Computed properties of Sr2SnPbH12 (R-3)

This crystal was derived from BaPbF6 (R-3) by replacing Ba by Sr, then replacing F by H, then replacing 50% of the Pb by Sn in an ordered pattern.

How was it computed?
We optimised the atoms and lattice with plane-wave r2SCAN in VASP, keeping the symmetry. We then ran the hybrid HSE06 (VASP) on the result.

Computing times, on virtual CPUs of a shared Intel Xeon server
Method | k-points | One run
r2SCAN (VASP) | 6×6×6 | 3.3 min on 2 CPUs
r2SCAN-L (VASP) | 6×6×6 | 2.4 min on 2 CPUs
MS2 (VASP) | 6×6×6 | 3.8 min on 4 CPUs
HSE06 (VASP) | 6×6×6 | 8.2 min on 16 CPUs
HSE03 (VASP) | 6×6×6 | 8.4 min on 16 CPUs
RPA@r2SCAN (VASP) | n/a | 44 min on 16 CPUs
HSE06+BSE (VASP) | 6×6×6 | 47 min on 16 CPUs
One run is the wall time to compute the 16-atom cell from scratch, at fixed geometry with those k-points, plus any analysis of its bands, orbitals and charges, which differs between methods. HSE06 (VASP) takes its exact exchange from every second k-point along each axis. HSE03 (VASP) takes its exact exchange from every second k-point along each axis. The time of a method with +BSE in its name includes its semilocal bands and screening, but not the run whose gap it borrows. The RPA's time for a cell covers about twenty starts of its program, on the primitive cell and several k-meshes, which count as one run.

The HSE06 k-mesh misses a band edge, which was reached by a step of 0.08 eV along the r2SCAN bands. Spin-orbit coupling is left out of the properties listed below, though the crystal holds Pb. Optical values are for the mean permittivity over polarisations, from direct transitions, broadened by 0.1 eV or more, and lack excitons, local fields and phonons. They have a k-mesh of their own (10×10×10), which can leave them a few per cent off. The onset of absorption is not the band gap. In tests on known crystals, it was typically 23% too low in PBEsol and 8% too low in r2SCAN.

Where are the atoms?
The crystal is trigonal (R-3). Its primitive cell in fractional coordinates:
a, b, c = 6.005, 6.005, 6.005 Å; α, β, γ = 109.36°, 109.36°, 70.64°
H 0.1681 0.2657 0.4277
H 0.6695 0.7637 0.9136
H 0.3319 0.2343 0.0723
H 0.8305 0.7363 0.5864
H 0.2657 0.5723 0.8319
H 0.7637 0.0864 0.3305
H 0.2343 0.9277 0.6681
H 0.7363 0.4136 0.1695
H 0.5723 0.1681 0.7343
H 0.0864 0.6695 0.2363
H 0.9277 0.3319 0.7657
H 0.4136 0.8305 0.2637
Sr 0.0007 0.0007 0.9993
Sr 0.4993 0.4993 0.5007
Sn 0.25 0.25 0.75
Pb 0.75 0.75 0.25

What does the calculation predict?
Band gap (eV): r2SCAN gives 0.52, HSE06 gives 0.94
Formation energy (eV/atom): r2SCAN gives 0.050
Volume per atom (Å³): r2SCAN gives 11.67
Onset of strong absorption (10 per μm), in eV: r2SCAN gives 2.44

In r2SCAN the valence edge is mainly H s; the conduction edge is mainly Pb s and Sn s. All-electron WC in the program FLEUR disagrees on the band gap, giving 0.00 eV. Local-orbital LDA in the program SIESTA disagrees on the band gap, giving 0.00 eV.

What is known of its stability?
At 0 K, local-orbital LDA in the program SIESTA finds no imaginary vibration at the zone centre, though the machine-learned potential SevenNet-l3i5 finds it unstable against strain. In r2SCAN it is unstable against its elements. The RPA's numerical error is about 5 meV per atom in a crystal with a clear gap and 15 in one without, or at times three times that, so it doesn't resolve smaller differences. In RPA@r2SCAN (VASP), at the r2SCAN geometry, this crystal's formation energy from the elements is 0.103 eV/atom, and its energy of mixing from SrPbH6 and SrSnH6 in the R-3 structure is −0.4 meV/atom.